Relaxed structures from a DFT study of Na on In's site in In2O3 (Ia-3)

They can include metastable forms and reference structures, such as a clean host or a free molecule. Learned potentials proposed many of the starting structures, and made any amorphous part.

A periodic cell (In31NaO48, charge -2), relaxed in r2SCAN:
80
Lattice="0 0 -10.1568 0 10.1568 0 10.1568 0 0" pbc="T T T"
In 2.511 7.984 -10.152
In 7.621 7.283 -10.139
O 3.639 1.336 -9.18
O 6.489 3.723 -9.199
O 1.427 6.383 -9.205
O 8.636 8.743 -9.08
O 0.979 3.641 -8.823
O 6.043 6.476 -8.806
O 4.159 8.722 -8.825
O 6.382 0.954 -8.731
O 9.076 1.519 -8.747
O 3.736 4.104 -8.737
O 8.822 5.996 -8.725
O 1.411 9.077 -8.641
In 5.075 2.522 -7.975
In 10.147 7.645 -7.987
In 7.984 0.008 -7.648
In 2.182 5.076 -7.636
In 7.274 5.053 -7.628
In 2.872 10.136 -7.625
In 10.135 2.534 -7.286
In 5.102 7.625 -7.278
O 1.336 0.979 -6.518
O 8.802 4.112 -6.479
O 3.74 6.039 -6.514
O 6.432 9.195 -6.493
O 4.103 1.421 -6.422
O 6.038 3.644 -6.418
O 0.959 6.49 -6.436
O 9.202 8.729 -6.386
O 1.42 3.737 -6.055
O 8.722 1.334 -5.999
O 6.511 6.415 -6.041
O 3.679 8.803 -6.047
In 5.078 -0.001 -5.081
In 10.156 0 -5.081
In 2.522 2.184 -5.083
In 7.624 2.882 -5.056
In 5.077 5.078 -5.081
In 10.155 5.078 -5.08
In 2.53 7.275 -5.105
In 7.633 7.972 -5.079
O 1.433 8.823 -4.163
O 6.476 1.353 -4.115
O 3.644 3.741 -4.12
O 8.734 6.419 -4.106
O 0.953 1.429 -3.776
O 3.723 0.96 -3.669
O 9.195 3.666 -3.726
O 1.352 6.044 -3.683
O 4.116 6.512 -3.744
O 6.051 8.734 -3.741
O 6.414 4.117 -3.647
O 8.819 9.177 -3.643
In 5.052 2.531 -2.884
In 0.019 7.622 -2.875
In 7.282 0.02 -2.537
In 2.881 5.103 -2.534
In 7.971 5.08 -2.525
In 2.171 10.149 -2.514
In 0.007 2.512 -2.175
In 5.079 7.634 -2.187
O 8.742 1.08 -1.522
O 4.111 3.68 -1.356
O 1.333 4.161 -1.436
O 6.418 6.052 -1.424
O 1.079 8.637 -1.416
O 3.772 9.202 -1.431
O 5.994 1.433 -1.337
O 9.176 6.516 -1.339
O 1.517 1.413 -1.082
O 8.727 3.773 -0.956
O 3.665 6.433 -0.963
O 6.515 8.82 -0.982
Na -0.001 0.001 -0.002
In 5.077 -0.001 -0.002
In 7.644 2.172 -0.011
In 2.533 2.873 -0.023
In 5.077 5.078 -0.003
In 10.156 5.078 -0.003

A periodic cell (In31NaO48), relaxed in r2SCAN:
80
Lattice="0 0 -10.1568 0 10.1568 0 10.1568 0 0" pbc="T T T"
In 0 5.037 -10.152
In 2.574 2.916 -10.144
In 5.118 5.073 -10.148
In 7.627 7.309 -10.133
In 7.618 2.213 -10.03
Na 0.16 0.165 -9.852
In 2.709 7.873 -9.948
O 3.68 1.342 -9.185
O 6.497 3.751 -9.158
O 1.436 6.367 -9.211
O 8.682 8.777 -9.127
O 0.985 3.644 -8.799
O 8.823 5.985 -8.758
O 6.051 6.494 -8.799
O 4.246 8.757 -8.776
O 6.382 0.962 -8.709
O 9.078 1.54 -8.74
O 3.752 4.122 -8.716
O 1.487 9.036 -8.695
In 10.152 7.628 -8.011
In 5.074 2.536 -7.934
In 2.186 5.067 -7.596
In 7.285 5.071 -7.602
In 2.904 10.147 -7.614
In 7.983 10.146 -7.64
In 10.139 2.551 -7.253
In 5.098 7.603 -7.235
O 1.346 0.961 -6.531
O 8.812 4.124 -6.463
O 3.73 6.044 -6.486
O 6.419 9.191 -6.499
O 4.111 1.414 -6.401
O 6.05 3.639 -6.4
O 0.961 6.503 -6.422
O 9.226 8.715 -6.432
O 8.733 1.334 -6.02
O 1.427 3.737 -6.028
O 6.491 6.388 -6.041
O 3.641 8.805 -6.02
In 2.556 2.194 -5.09
In 7.634 2.869 -5.061
In 0.004 5.082 -5.061
In 5.072 5.057 -5.068
In 2.514 7.277 -5.061
In 7.601 7.936 -5.149
In 0.006 10.149 -5.104
In 5.077 10.144 -5.068
O 6.506 1.325 -4.094
O 3.659 3.724 -4.093
O 8.689 6.394 -4.115
O 1.419 8.805 -3.99
O 0.981 1.45 -3.815
O 8.71 9.167 -3.834
O 9.214 3.641 -3.708
O 4.092 6.482 -3.727
O 5.998 8.689 -3.747
O 3.766 0.962 -3.613
O 6.431 4.1 -3.644
O 1.31 6.082 -3.623
In 5.114 2.53 -2.867
In 10.024 7.668 -2.943
In 7.277 10.079 -2.59
In 2.145 0.101 -2.51
In 7.98 5.049 -2.529
In 2.88 5.079 -2.539
In 0.106 2.526 -2.2
In 5.052 7.6 -2.196
O 9.189 0.521 -1.662
O 0.046 9.554 -1.714
O 1.355 4.164 -1.417
O 6.464 6.051 -1.412
O 3.559 9.131 -1.363
O 6.236 1.415 -1.34
O 4.165 3.656 -1.338
O 9.239 6.514 -1.344
O 1.553 1.459 -1.02
O 8.757 3.599 -0.998
O 6.437 8.814 -0.999
O 3.685 6.402 -0.947
In 5.088 0.023 -0.009

A periodic cell (In31NaO48, atomic moments summing to 1.7 μB), relaxed in r2SCAN:
80
Lattice="0 0 -10.1568 0 10.1568 0 10.1568 0 0" pbc="T T T"
Na 0.002 0.002 -10.155
In 2.525 7.964 -10.151
In 7.615 7.276 -10.145
O 3.644 1.333 -9.192
O 6.494 3.729 -9.196
O 1.425 6.391 -9.196
O 8.657 8.762 -9.099
O 9.092 1.498 -8.76
O 0.968 3.644 -8.825
O 6.041 6.487 -8.81
O 4.13 8.726 -8.822
O 6.392 0.964 -8.734
O 3.731 4.1 -8.741
O 8.819 6.024 -8.726
O 1.396 9.094 -8.665
In 5.071 2.537 -7.965
In 10.152 7.63 -7.975
In 7.967 0.006 -7.632
In 2.191 5.072 -7.625
In 7.27 5.065 -7.62
In 2.872 10.144 -7.619
In 10.144 2.541 -7.281
In 5.09 7.617 -7.273
O 1.332 0.97 -6.512
O 8.806 4.113 -6.489
O 3.738 6.042 -6.512
O 6.426 9.195 -6.499
O 4.099 1.419 -6.427
O 6.041 3.647 -6.419
O 0.96 6.497 -6.431
O 9.193 8.731 -6.4
O 1.419 3.734 -6.057
O 8.724 1.335 -6.026
O 6.507 6.416 -6.044
O 3.668 8.808 -6.046
In 0 0 -5.081
In 5.076 0 -5.081
In 2.533 2.193 -5.085
In 7.617 2.885 -5.067
In 5.077 5.078 -5.082
In 10.155 5.078 -5.081
In 2.538 7.271 -5.094
In 7.62 7.963 -5.077
O 6.486 1.348 -4.116
O 3.647 3.74 -4.117
O 8.735 6.422 -4.105
O 1.431 8.821 -4.133
O 0.961 1.426 -3.764
O 3.727 0.961 -3.662
O 9.194 3.66 -3.732
O 6.416 4.115 -3.65
O 1.348 6.043 -3.674
O 4.114 6.509 -3.743
O 6.054 8.736 -3.735
O 8.822 9.186 -3.65
In 5.065 2.539 -2.889
In 0.01 7.613 -2.883
In 7.28 0.011 -2.545
In 2.884 5.092 -2.543
In 7.963 5.083 -2.538
In 2.185 10.154 -2.527
In 0.006 2.529 -2.188
In 5.083 7.619 -2.196
O 8.76 1.061 -1.498
O 4.113 3.669 -1.353
O 1.335 4.136 -1.435
O 6.423 6.054 -1.422
O 1.063 8.655 -1.4
O 3.761 9.192 -1.428
O 6.027 1.431 -1.339
O 9.186 6.512 -1.336
O 1.494 1.394 -1.061
O 8.73 3.764 -0.966
O 3.661 6.427 -0.966
O 6.51 8.823 -0.97
In 5.077 0 -0.003
In 7.631 2.19 -0.007
In 2.537 2.879 -0.017
In -0.001 5.079 -0.003
In 5.077 5.078 -0.003

A periodic cell (In31NaO48, charge +2, atomic moments summing to 1.7 μB), relaxed in r2SCAN:
80
Lattice="0 0 -10.1568 0 10.1568 0 10.1568 0 0" pbc="T T T"
In 5.09 0.026 -10.152
In 2.59 2.913 -10.154
In 0.011 5.061 -10.143
In 5.115 5.067 -10.149
In 7.591 2.256 -10.046
In 2.748 7.843 -9.93
Na 0.34 0.278 -9.766
O 3.653 1.326 -9.193
O 6.505 3.778 -9.154
O 1.453 6.346 -9.188
O 8.669 8.793 -9.089
O 9.044 1.511 -8.758
O 0.96 3.621 -8.821
O 6.057 6.504 -8.812
O 4.26 8.76 -8.762
O 6.367 0.988 -8.711
O 3.747 4.107 -8.724
O 8.834 6.082 -8.745
O 1.511 8.99 -8.671
In 0.064 7.617 -7.955
In 5.053 2.546 -7.932
In 7.922 0.052 -7.586
In 2.203 5.048 -7.595
In 7.277 5.091 -7.603
In 2.91 10.139 -7.598
In 10.138 2.546 -7.27
In 5.089 7.59 -7.232
O 1.325 0.94 -6.538
O 8.811 4.121 -6.502
O 3.728 6.042 -6.488
O 9.209 8.735 -6.457
O 6.413 9.184 -6.491
O 4.094 1.413 -6.409
O 6.045 3.639 -6.409
O 0.972 6.506 -6.398
O 1.417 3.722 -6.058
O 8.743 1.343 -6.019
O 6.483 6.39 -6.047
O 3.616 8.807 -5.995
In 0.007 0.001 -5.091
In 2.555 2.2 -5.104
In 7.616 2.879 -5.083
In 5.062 5.049 -5.08
In 0 5.061 -5.094
In 7.581 7.926 -5.141
In 5.066 10.15 -5.09
In 2.529 7.272 -5.038
O 6.508 1.32 -4.122
O 3.648 3.724 -4.105
O 8.676 6.368 -4.141
O 1.386 8.801 -3.865
O 0.984 1.427 -3.802
O 5.971 8.681 -3.755
O 8.723 9.153 -3.812
O 9.214 3.64 -3.733
O 6.43 4.093 -3.658
O 1.318 6.043 -3.663
O 4.096 6.476 -3.722
O 3.8 0.981 -3.633
In 10.029 7.562 -2.992
In 5.125 2.544 -2.876
In 2.905 5.074 -2.551
In 7.189 10.065 -2.636
In 2.255 0.12 -2.531
In 7.968 5.032 -2.54
In 0.179 2.637 -2.242
In 5.053 7.586 -2.193
O 9.146 0.463 -1.619
O 9.979 9.556 -1.583
O 6.257 1.41 -1.352
O 1.381 4.208 -1.403
O 6.471 6.037 -1.427
O 4.176 3.643 -1.34
O 9.251 6.534 -1.337
O 3.567 9.125 -1.343
O 1.561 1.478 -1.106
O 8.789 3.599 -1.011
O 6.457 8.814 -0.992
O 3.705 6.395 -0.946
In 7.596 7.277 -0.006

A periodic cell (In31NaO48, charge +4), relaxed in r2SCAN:
80
Lattice="0 0 -10.1568 0 10.1568 0 10.1568 0 0" pbc="T T T"
In 7.575 7.255 -10.155
In 2.571 2.861 -10.111
In 2.857 7.725 -10.082
O 3.671 1.33 -9.203
O 6.494 3.721 -9.22
O 1.392 6.575 -9.203
O 8.585 8.674 -9.006
O 5.981 6.488 -8.854
O 6.394 0.956 -8.763
O 9.043 1.522 -8.789
O 0.99 3.68 -8.847
O 3.739 4.124 -8.753
O 8.804 5.964 -8.789
O 4.062 8.765 -8.764
O 1.173 9.716 -8.803
In 5.097 2.551 -7.979
In 10.013 7.549 -7.933
In 7.246 5.065 -7.655
In 7.964 0.03 -7.614
In 2.937 0.068 -7.552
In 2.21 5.079 -7.618
In 10.15 2.524 -7.312
In 5.092 7.609 -7.264
O 8.807 4.102 -6.561
O 3.726 6.066 -6.525
O 6.428 9.194 -6.535
O 1.347 0.938 -6.436
O 4.13 1.465 -6.43
O 6.042 3.665 -6.448
O 0.97 6.525 -6.447
O 9.246 8.762 -6.362
O 1.418 3.72 -6.097
O 6.506 6.419 -6.084
O 8.758 1.336 -6.017
O 3.633 8.832 -6.02
In 10.144 5.053 -5.157
In 5.12 0.02 -5.133
In 2.553 2.23 -5.101
In 7.605 2.9 -5.131
In 5.078 5.08 -5.116
In 2.548 7.261 -5.069
In 7.608 7.963 -5.119
In 0.006 0.025 -5.002
O 6.522 1.353 -4.153
O 8.695 6.388 -4.186
O 3.669 3.73 -4.144
O 1.422 8.762 -3.893
O 9.169 3.681 -3.817
O 4.094 6.47 -3.764
O 6.058 8.74 -3.782
O 3.814 0.993 -3.713
O 6.413 4.119 -3.688
O 1.326 5.977 -3.684
O 1.055 1.414 -3.62
O 8.827 9.165 -3.627
In 10.085 7.507 -3.027
In 5.119 2.559 -2.926
In 2.388 0.009 -2.645
In 7.243 0.009 -2.584
In 2.861 4.978 -2.596
In 7.951 5.093 -2.599
In 10.025 2.565 -2.295
In 5.134 7.553 -2.288
O 8.702 1.133 -1.593
O 5.988 1.399 -1.365
O 4.095 3.575 -1.361
O 1.346 3.884 -1.433
O 6.466 6.045 -1.45
O 3.686 9.033 -1.446
O 9.301 6.616 -1.34
O 3.702 6.273 -1.061
O 8.716 3.823 -1.018
O 6.478 8.809 -1.004
O 1.506 0.814 -0.737
In 7.596 2.231 -0.057
In 5.125 5.005 -0.054
Na 9.58 10.083 -0.104
In 0.013 5.066 -0.039
O 1.542 9.65 -0.017
In 5.079 10.135 -0.021

A periodic cell (In31NaO48, charge -1, atomic moments summing to 0.9 μB), relaxed in r2SCAN:
80
Lattice="0 0 -10.1568 0 10.1568 0 10.1568 0 0" pbc="T T T"
In 2.514 7.979 -10.152
In 7.62 7.282 -10.143
O 3.647 1.336 -9.185
O 6.494 3.725 -9.199
O 1.426 6.39 -9.2
O 8.654 8.759 -9.103
O 9.096 1.502 -8.758
O 0.974 3.646 -8.822
O 6.044 6.483 -8.809
O 4.142 8.725 -8.823
O 6.391 0.959 -8.732
O 3.734 4.102 -8.739
O 8.821 6.014 -8.725
O 1.398 9.101 -8.662
In 5.075 2.53 -7.97
In 10.152 7.641 -7.988
In 7.981 0.006 -7.644
In 2.187 5.076 -7.631
In 7.273 5.06 -7.624
In 2.869 10.142 -7.624
In 10.14 2.535 -7.286
In 5.095 7.621 -7.275
O 1.335 0.976 -6.51
O 8.805 4.111 -6.485
O 3.739 6.041 -6.513
O 6.431 9.197 -6.498
O 4.101 1.42 -6.424
O 6.04 3.646 -6.418
O 0.958 6.496 -6.435
O 9.197 8.729 -6.397
O 1.419 3.736 -6.057
O 8.723 1.334 -6.015
O 6.509 6.415 -6.044
O 3.672 8.807 -6.048
In -0.001 -0.001 -5.081
In 5.077 0 -5.081
In 2.528 2.19 -5.083
In 7.621 2.883 -5.062
In 5.077 5.078 -5.081
In 10.155 5.078 -5.082
In 2.534 7.273 -5.1
In 7.626 7.966 -5.079
O 6.482 1.349 -4.114
O 3.646 3.741 -4.118
O 8.734 6.42 -4.106
O 1.432 8.822 -4.144
O 0.957 1.427 -3.765
O 3.724 0.96 -3.663
O 9.196 3.661 -3.728
O 1.349 6.045 -3.677
O 4.114 6.51 -3.744
O 6.053 8.736 -3.737
O 8.818 9.18 -3.653
O 6.415 4.115 -3.649
In 5.06 2.535 -2.886
In 0.012 7.62 -2.877
In 7.285 0.014 -2.538
In 2.882 5.096 -2.538
In 7.967 5.08 -2.532
In 2.173 10.153 -2.517
In 0.003 2.515 -2.175
In 5.08 7.625 -2.192
O 8.755 1.057 -1.503
O 4.111 3.673 -1.353
O 1.334 4.143 -1.437
O 6.421 6.053 -1.423
O 1.057 8.655 -1.402
O 3.763 9.196 -1.429
O 6.013 1.432 -1.338
O 9.181 6.509 -1.339
O 1.5 1.399 -1.059
O 8.728 3.765 -0.961
O 3.661 6.431 -0.963
O 6.507 8.82 -0.976
In 5.077 0.001 -0.003
Na 10.156 0.004 0
In 7.642 2.176 -0.009
In 2.534 2.873 -0.018
In -0.001 5.078 -0.002
In 5.077 5.077 -0.003

A periodic cell (In31NaO48, charge +1, atomic moments summing to 0.8 μB), relaxed in r2SCAN:
80
Lattice="0 0 -10.1568 0 10.1568 0 10.1568 0 0" pbc="T T T"
In 5.1 0.025 -10.147
In 2.59 2.91 -10.143
In 0.01 5.042 -10.134
In 5.122 5.075 -10.141
In 7.634 7.311 -10.128
In 7.594 2.25 -10.034
In 2.738 7.852 -9.927
Na 0.276 0.268 -9.752
O 3.663 1.329 -9.188
O 6.496 3.77 -9.153
O 1.446 6.359 -9.198
O 8.709 8.792 -9.136
O 0.992 3.624 -8.808
O 8.831 5.996 -8.759
O 6.057 6.508 -8.803
O 4.258 8.76 -8.759
O 6.375 0.979 -8.704
O 9.043 1.569 -8.739
O 3.754 4.119 -8.716
O 1.514 9.009 -8.679
In 0.007 7.631 -8.001
In 5.064 2.546 -7.934
In 2.196 5.065 -7.595
In 7.285 5.083 -7.606
In 2.903 10.141 -7.597
In 7.981 10.153 -7.646
In 10.135 2.556 -7.255
In 5.1 7.596 -7.227
O 1.333 0.949 -6.52
O 8.808 4.122 -6.477
O 3.734 6.048 -6.484
O 6.424 9.19 -6.502
O 4.101 1.417 -6.409
O 6.048 3.64 -6.402
O 0.969 6.516 -6.411
O 9.232 8.727 -6.419
O 8.737 1.331 -6.017
O 1.428 3.733 -6.042
O 6.495 6.391 -6.04
O 3.623 8.81 -5.992
In 7.605 7.941 -5.154
In 2.556 2.202 -5.101
In 7.63 2.871 -5.078
In 0.004 5.076 -5.097
In 5.07 5.056 -5.077
In 5.081 10.154 -5.097
In 10.154 10.155 -5.087
In 2.518 7.277 -5.046
O 6.507 1.324 -4.111
O 3.657 3.727 -4.098
O 8.678 6.374 -4.135
O 1.392 8.806 -3.855
O 0.99 1.43 -3.788
O 5.975 8.679 -3.767
O 8.719 9.152 -3.778
O 9.221 3.646 -3.726
O 6.437 4.1 -3.652
O 1.32 6.049 -3.654
O 4.095 6.481 -3.722
O 3.801 0.984 -3.634
In 10.026 7.573 -2.979
In 5.129 2.55 -2.871
In 7.182 10.063 -2.622
In 2.255 0.127 -2.522
In 7.976 5.039 -2.527
In 2.903 5.08 -2.544
In 0.168 2.624 -2.231
In 5.06 7.586 -2.192
O 9.132 0.512 -1.635
O 9.949 9.563 -1.556
O 1.385 4.191 -1.401
O 6.481 6.048 -1.408
O 6.247 1.418 -1.347
O 4.175 3.65 -1.334
O 9.263 6.521 -1.347
O 3.568 9.129 -1.342
O 1.548 1.46 -1.079
O 8.784 3.59 -1.011
O 6.436 8.812 -1
O 3.703 6.399 -0.944

A periodic cell (In31NaO48, charge +3, atomic moments summing to 2.6 μB), relaxed in r2SCAN:
80
Lattice="0 0 -10.1568 0 10.1568 0 10.1568 0 0" pbc="T T T"
In 5.122 5.063 -10.151
In 7.603 7.294 -10.153
In 5.087 0.019 -10.148
In 7.579 2.272 -10.056
In 0.005 5.052 -10.141
In 2.756 7.818 -9.923
Na 0.396 0.306 -9.639
O 3.627 1.307 -9.207
O 6.505 3.782 -9.159
O 1.455 6.318 -9.191
O 8.684 8.799 -9.092
O 9.028 1.522 -8.757
O 0.957 3.593 -8.841
O 6.059 6.505 -8.816
O 4.266 8.754 -8.761
O 6.363 0.987 -8.717
O 3.745 4.092 -8.734
O 8.835 6.076 -8.746
O 1.522 8.944 -8.648
In 5.055 2.542 -7.942
In 0.036 7.613 -7.941
In 7.925 0.032 -7.594
In 2.212 5.041 -7.602
In 7.273 5.092 -7.607
In 2.912 10.123 -7.592
In 10.138 2.542 -7.266
In 5.103 7.586 -7.23
O 1.316 0.928 -6.548
O 8.81 4.114 -6.519
O 3.736 6.038 -6.498
O 6.426 9.181 -6.487
O 4.093 1.408 -6.428
O 6.045 3.636 -6.417
O 0.977 6.504 -6.401
O 9.211 8.729 -6.401
O 1.418 3.715 -6.076
O 8.74 1.33 -6.018
O 6.499 6.391 -6.042
O 3.617 8.802 -5.991
In 2.564 2.2 -5.128
In 7.61 2.878 -5.099
In 5.07 5.048 -5.091
In 10.153 5.059 -5.122
In 7.598 7.929 -5.12
In 0.007 10.149 -5.078
In 5.068 10.151 -5.116
In 2.541 7.259 -5.047
O 6.506 1.319 -4.141
O 3.653 3.718 -4.116
O 8.687 6.369 -4.139
O 1 1.422 -3.809
O 9.209 3.652 -3.758
O 5.964 8.664 -3.778
O 1.386 8.785 -3.836
O 3.819 0.982 -3.651
O 6.435 4.092 -3.666
O 1.336 6.002 -3.678
O 4.104 6.472 -3.73
O 8.751 9.158 -3.675
In 10.076 7.502 -2.994
In 5.128 2.551 -2.889
In 7.114 10.062 -2.655
In 2.297 0.113 -2.563
In 2.928 5.063 -2.559
In 7.96 5.036 -2.543
In 0.196 2.684 -2.296
In 5.055 7.574 -2.197
O 9.049 0.655 -1.572
O 9.82 9.796 -1.485
O 6.245 1.414 -1.36
O 1.405 4.179 -1.402
O 6.484 6.048 -1.422
O 4.176 3.631 -1.342
O 9.277 6.556 -1.327
O 3.558 9.116 -1.336
O 1.503 1.437 -1.118
O 8.8 3.609 -1.027
O 3.711 6.383 -0.953
O 6.451 8.818 -1.004
In 2.594 2.893 -0.002

A periodic cell (In31NaO48, charge -2), relaxed in r2SCAN:
80
Lattice="0 0 -10.1568 0 10.1568 0 10.1568 0 0" pbc="T T T"
In 7.605 2.183 -10.153
In 2.555 2.869 -10.155
In 0.003 5.072 -10.156
In 7.6 7.274 -10.151
In 5.063 5.093 -10.145
In 2.548 7.996 -10.108
In 0.015 10.147 -10.132
In 5.051 10.146 -10.128
O 3.736 1.411 -9.282
O 6.496 3.733 -9.198
O 1.431 6.387 -9.203
O 8.684 8.818 -9.194
O 4.19 8.633 -8.904
O 9.183 1.435 -8.817
O 0.961 3.642 -8.82
O 6.065 6.481 -8.801
O 1.286 9.146 -8.779
O 6.439 0.965 -8.735
O 3.731 4.14 -8.734
O 8.824 6.048 -8.733
In 5.045 2.508 -7.962
In 0.023 7.643 -7.98
In 7.959 -0.001 -7.62
In 2.185 5.078 -7.621
In 7.274 5.077 -7.62
Na 2.894 10.153 -7.62
In 0.023 2.511 -7.26
In 5.044 7.647 -7.279
O 1.289 1.009 -6.461
O 8.825 4.107 -6.506
O 3.731 6.016 -6.506
O 6.439 9.191 -6.504
O 6.066 3.675 -6.439
O 0.962 6.512 -6.42
O 9.183 8.72 -6.423
O 4.194 1.527 -6.332
O 8.686 1.337 -6.046
O 1.432 3.768 -6.038
O 6.497 6.422 -6.043
O 3.735 8.746 -5.96
In 0.017 0.008 -5.108
In 5.05 0.009 -5.112
In 2.548 2.159 -5.131
In 7.6 2.88 -5.089
In 0.003 5.082 -5.084
In 5.064 5.063 -5.095
In 2.556 7.288 -5.085
In 7.604 7.973 -5.087
O 6.501 1.341 -4.1
O 3.637 3.729 -4.109
O 8.725 6.422 -4.113
O 1.41 8.811 -4.111
O 0.961 1.43 -3.72
O 9.179 3.657 -3.737
O 6.413 4.109 -3.656
O 1.341 6.05 -3.656
O 4.12 6.479 -3.727
O 6.051 8.735 -3.733
O 8.815 9.198 -3.666
O 3.727 0.966 -3.631
In 5.06 2.526 -2.888
In 10.153 7.625 -2.892
In 2.182 -0.001 -2.541
In 7.266 -0.001 -2.541
In 2.884 5.078 -2.541
In 7.953 5.078 -2.542
In 10.152 2.53 -2.192
In 5.06 7.631 -2.194
O 3.727 9.19 -1.451
O 8.815 0.957 -1.417
O 4.119 3.678 -1.356
O 1.34 4.105 -1.427
O 6.413 6.047 -1.427
O 0.961 8.725 -1.363
O 6.051 1.42 -1.35
O 9.179 6.498 -1.347
O 1.41 1.344 -0.972
O 8.725 3.734 -0.971
O 3.638 6.426 -0.974
O 6.501 8.813 -0.982

A periodic cell (In31NaO48), relaxed in r2SCAN:
80
Lattice="0 0 -10.1568 0 10.1568 0 10.1568 0 0" pbc="T T T"
In 10.129 0.073 -10.141
In 5.101 5.079 -10.149
In 7.619 7.285 -10.14
In 5.055 10.151 -10.139
O 3.724 1.41 -9.289
O 6.493 3.737 -9.185
O 8.779 8.817 -9.184
O 1.403 6.573 -9.145
O 9.113 1.476 -8.857
O 4.103 8.635 -8.908
O 0.972 3.704 -8.837
O 6.062 6.507 -8.803
O 6.416 0.961 -8.728
O 3.726 4.153 -8.744
O 8.822 6.042 -8.726
O 1.039 9.651 -8.184
In 5.034 2.519 -7.96
In 10.104 7.606 -7.882
Na 3.113 0.001 -7.62
In 7.944 0 -7.618
In 2.197 5.079 -7.618
In 7.262 5.078 -7.618
In 10.103 2.551 -7.354
In 5.032 7.638 -7.277
O 1.039 0.509 -7.05
O 8.822 4.115 -6.51
O 3.727 6.003 -6.493
O 6.416 9.194 -6.508
O 6.062 3.65 -6.433
O 0.972 6.452 -6.399
O 9.112 8.681 -6.38
O 4.106 1.524 -6.328
O 8.779 1.339 -6.051
O 1.404 3.583 -6.091
O 6.493 6.418 -6.051
O 3.725 8.745 -5.946
In 5.055 0.004 -5.098
In 7.619 2.87 -5.097
In 0.009 5.049 -5.073
In 5.1 5.076 -5.088
In 2.573 7.271 -5.059
In 7.577 7.939 -5.051
In 10.128 10.084 -5.094
In 2.642 2.233 -5.037
O 6.518 1.335 -4.123
O 3.68 3.769 -4.091
O 8.746 6.409 -4.098
O 1.411 8.803 -4.059
O 0.999 1.405 -3.878
O 9.205 3.636 -3.751
O 6.448 4.109 -3.662
O 1.352 6.037 -3.651
O 4.143 6.486 -3.723
O 6.061 8.745 -3.727
O 3.756 0.989 -3.602
O 8.826 9.166 -3.621
In 5.118 2.546 -2.875
In 0.014 7.615 -2.848
In 2.212 0 -2.54
In 7.272 -0.001 -2.54
In 2.908 5.078 -2.541
In 7.976 5.078 -2.54
In 0.013 2.54 -2.232
In 5.118 7.61 -2.205
O 8.826 0.989 -1.459
O 3.756 9.167 -1.478
O 6.062 1.411 -1.353
O 4.142 3.671 -1.357
O 1.353 4.118 -1.429
O 6.448 6.048 -1.418
O 9.205 6.521 -1.328
O 0.999 8.752 -1.201
O 1.412 1.352 -1.019
O 8.748 3.748 -0.983
O 3.681 6.386 -0.99
O 6.518 8.82 -0.956
In 7.578 2.218 -0.03
In 2.574 2.885 -0.02
In 0.009 5.107 -0.007
In 2.641 7.922 -0.043

A periodic cell (In31NaO48, charge +2, atomic moments summing to 1.7 μB), relaxed in r2SCAN:
80
Lattice="0 0 -10.1568 0 10.1568 0 10.1568 0 0" pbc="T T T"
In 7.628 7.287 -10.149
O 3.751 1.427 -9.3
O 6.486 3.74 -9.177
O 8.851 8.814 -9.156
O 1.387 6.601 -9.12
O 9.14 1.468 -8.882
O 0.968 3.74 -8.856
O 4.098 8.632 -8.924
O 6.041 6.516 -8.811
O 6.421 0.963 -8.718
O 3.725 4.127 -8.73
O 8.784 6.021 -8.738
O 1.016 9.694 -8.12
In 5.044 2.522 -7.946
In 10.043 7.502 -7.839
Na 3.199 -0.001 -7.62
In 7.959 0 -7.619
In 2.201 5.079 -7.618
In 7.226 5.079 -7.616
In 10.043 2.655 -7.397
In 5.044 7.635 -7.288
O 1.019 0.46 -7.118
O 8.786 4.136 -6.499
O 3.727 6.032 -6.507
O 6.421 9.193 -6.519
O 6.041 3.641 -6.423
O 0.969 6.416 -6.381
O 9.138 8.689 -6.354
O 4.094 1.521 -6.314
O 8.853 1.342 -6.081
O 1.388 3.555 -6.117
O 6.486 6.416 -6.058
O 3.748 8.733 -5.937
In 5.078 0.008 -5.079
In 7.627 2.868 -5.089
In 5.095 5.088 -5.07
In 2.628 2.262 -5.008
In 0.01 5.036 -5.047
In 2.561 7.263 -5.041
In 7.581 7.922 -5.042
In 10.078 10.092 -4.993
O 6.542 1.327 -4.138
O 3.676 3.789 -4.091
O 8.74 6.397 -4.093
O 1.416 8.808 -4.063
O 1.008 1.402 -3.871
O 9.204 3.626 -3.757
O 6.444 4.1 -3.665
O 4.138 6.499 -3.729
O 6.067 8.742 -3.728
O 3.773 0.997 -3.606
O 1.354 6.037 -3.643
O 8.819 9.142 -3.579
In 5.121 2.553 -2.873
In 0.022 7.598 -2.846
In 2.241 0.001 -2.54
In 2.914 5.077 -2.54
In 7.962 5.078 -2.54
In 7.262 10.156 -2.54
In 0.02 2.558 -2.235
In 5.12 7.604 -2.207
O 8.817 1.014 -1.5
O 3.772 9.16 -1.472
O 6.069 1.412 -1.353
O 4.137 3.657 -1.351
O 1.354 4.116 -1.435
O 6.445 6.057 -1.414
O 9.206 6.529 -1.324
O 1.008 8.754 -1.209
O 1.414 1.348 -1.018
O 8.738 3.761 -0.985
O 3.677 6.368 -0.99
O 6.539 8.829 -0.939
In 10.078 0.064 -0.087
In 2.628 7.894 -0.072
In 7.582 2.233 -0.037
In 2.561 2.891 -0.038
In 0.01 5.119 -0.032
In 5.094 5.068 -0.01
In 5.076 10.152 0
